Relaxed structures: LaAlSe2

In LaAlSe2, a fraction x of the Se atoms was replaced by S. Every composition used one cell of 8 atoms with 4 of these sites, and the atoms and the lattice relaxed.

LaAlSe2 (Pm), relaxed in HSE06 (our DFT code):
{"group": "Pm", "cell": {"a": 4.252, "b": 4.159, "c": 5.914, "beta": 109.59}, "sites": [["Al", "1b", 0.6465, 0.5, 0.5758], ["La", "1a", 0.0006, 0, 0.9984], ["Se", "1a", 0.2877, 0, 0.577], ["Se", "1b", 0.5673, 0.5, 0.1471]]}

LaAlSe2 (Pm), relaxed in BEEF-vdW (VASP):
{"group": "Pm", "cell": {"a": 4.296, "b": 4.211, "c": 5.974, "beta": 109.68}, "sites": [["Al", "1b", 0.6494, 0.5, 0.5763], ["La", "1a", 0.0001, 0, 0.9991], ["Se", "1a", 0.2874, 0, 0.577], ["Se", "1b", 0.5653, 0.5, 0.1459]]}

La2Al2Se3S (Cm), relaxed in PBEsol (our DFT code):
{"group": "Cm", "cell": {"a": 8.305, "b": 8.273, "c": 5.876, "beta": 112.24}, "sites": [["Al", "4b", 0.0296, 0.2412, 0.4212], ["La", "2a", 0.0061, 0.5, 0.0096], ["La", "2a", 0.4991, 0.5, 0.9898], ["S", "2a", 0.3614, 0.5, 0.4173], ["Se", "2a", 0.3504, 0, 0.4266], ["Se", "4b", 0.2138, 0.2491, 0.8589]]}

La2Al2Se3S (Cm), relaxed in r2SCAN (our DFT code):
{"group": "Cm", "cell": {"a": 8.555, "b": 8.269, "c": 6.0, "beta": 112.78}, "sites": [["Al", "4b", 0.0257, 0.242, 0.4245], ["La", "2a", 0.0013, 0, 0.9951], ["La", "2a", 0.0073, 0.5, 0.0121], ["S", "2a", 0.3661, 0.5, 0.4179], ["Se", "2a", 0.3549, 0, 0.4259], ["Se", "4b", 0.2114, 0.2493, 0.8517]]}

La2Al2Se3S (Cm), relaxed in BEEF-vdW (VASP):
{"group": "Cm", "cell": {"a": 8.568, "b": 8.353, "c": 6.03, "beta": 112.69}, "sites": [["Al", "4b", 0.0275, 0.2409, 0.4222], ["La", "2a", 0.0004, 0, 0.9932], ["La", "2a", 0.0072, 0.5, 0.0136], ["S", "2a", 0.3654, 0.5, 0.418], ["Se", "2a", 0.3534, 0, 0.4265], ["Se", "4b", 0.2112, 0.2493, 0.8539]]}

LaAlSeS (Pm), relaxed in PBEsol (our DFT code):
{"group": "Pm", "cell": {"a": 4.144, "b": 4.113, "c": 5.688, "beta": 109.46}, "sites": [["Al", "1b", 0.617, 0.5, 0.5802], ["La", "1a", 0.0115, 0, 0.998], ["S", "1a", 0.299, 0, 0.5786], ["Se", "1b", 0.5745, 0.5, 0.1415]]}

LaAlSeS (Pm), relaxed in r2SCAN (our DFT code):
{"group": "Pm", "cell": {"a": 4.264, "b": 4.1, "c": 5.798, "beta": 109.33}, "sites": [["Al", "1b", 0.6107, 0.5, 0.5766], ["La", "1a", 0.0088, 0, 0.9938], ["S", "1a", 0.3076, 0, 0.5792], ["Se", "1b", 0.5751, 0.5, 0.1488]]}

LaAlSeS (Pm), relaxed in BEEF-vdW (VASP):
{"group": "Pm", "cell": {"a": 4.272, "b": 4.138, "c": 5.823, "beta": 109.28}, "sites": [["Al", "1b", 0.6145, 0.5, 0.5788], ["La", "1a", 0.009, 0, 0.9943], ["S", "1a", 0.3054, 0, 0.5785], ["Se", "1b", 0.5732, 0.5, 0.1466]]}

La2Al2SeS3 (Cm), relaxed in PBEsol (our DFT code):
{"group": "Cm", "cell": {"a": 8.182, "b": 8.13, "c": 5.78, "beta": 112.84}, "sites": [["Al", "2a", 0.2661, 0.5, 0.4153], ["Al", "2a", 0.2854, 0, 0.4362], ["La", "4b", 0.2535, 0.2494, 0.9976], ["S", "2a", 0.4635, 0, 0.8605], ["S", "4b", 0.109, 0.2483, 0.4205], ["Se", "2a", 0.4637, 0.5, 0.8552]]}

La2Al2SeS3 (Cm), relaxed in r2SCAN (our DFT code):
{"group": "Cm", "cell": {"a": 8.426, "b": 8.122, "c": 5.902, "beta": 113.31}, "sites": [["Al", "2a", 0.2649, 0.5, 0.4195], ["Al", "2a", 0.2808, 0, 0.4384], ["La", "4b", 0.2548, 0.2495, 0.0016], ["S", "2a", 0.4596, 0, 0.8518], ["S", "4b", 0.1135, 0.2489, 0.4207], ["Se", "2a", 0.4618, 0.5, 0.8492]]}

La2Al2SeS3 (Cm), relaxed in BEEF-vdW (VASP):
{"group": "Cm", "cell": {"a": 8.438, "b": 8.191, "c": 5.923, "beta": 113.26}, "sites": [["Al", "2a", 0.266, 0.5, 0.4172], ["Al", "2a", 0.2832, 0, 0.4374], ["La", "4b", 0.2539, 0.2495, 0.0004], ["S", "2a", 0.4593, 0, 0.8539], ["S", "4b", 0.1128, 0.2492, 0.4213], ["Se", "2a", 0.4618, 0.5, 0.8516]]}

LaAlS2 (Pm), relaxed in HSE06 (our DFT code):
{"group": "Pm", "cell": {"a": 4.12, "b": 4.007, "c": 5.658, "beta": 108.69}, "sites": [["Al", "1b", 0.6281, 0.5, 0.5669], ["La", "1a", 0.0056, 0, 0.0032], ["S", "1a", 0.302, 0, 0.5794], ["S", "1b", 0.5665, 0.5, 0.1488]]}

LaAlS2 (Pm), relaxed in PBEsol (our DFT code):
{"group": "Pm", "cell": {"a": 4.031, "b": 4.009, "c": 5.596, "beta": 108.81}, "sites": [["Al", "1b", 0.6358, 0.5, 0.5681], ["La", "1a", 0.0062, 0, 0.0072], ["S", "1a", 0.2953, 0, 0.5803], ["S", "1b", 0.5648, 0.5, 0.1428]]}

LaAlS2 (Pm), relaxed in r2SCAN (our DFT code):
{"group": "Pm", "cell": {"a": 4.153, "b": 4.013, "c": 5.683, "beta": 108.79}, "sites": [["Al", "1b", 0.624, 0.5, 0.5655], ["La", "1a", 0.0061, 0, 0.0031], ["S", "1a", 0.3044, 0, 0.5796], ["S", "1b", 0.5676, 0.5, 0.1502]]}

LaAlS2 (Pm), relaxed in BEEF-vdW (VASP):
{"group": "Pm", "cell": {"a": 4.156, "b": 4.042, "c": 5.7, "beta": 108.72}, "sites": [["Al", "1b", 0.6291, 0.5, 0.5666], ["La", "1a", 0.006, 0, 0.0044], ["S", "1a", 0.3021, 0, 0.5791], ["S", "1b", 0.5649, 0.5, 0.1482]]}
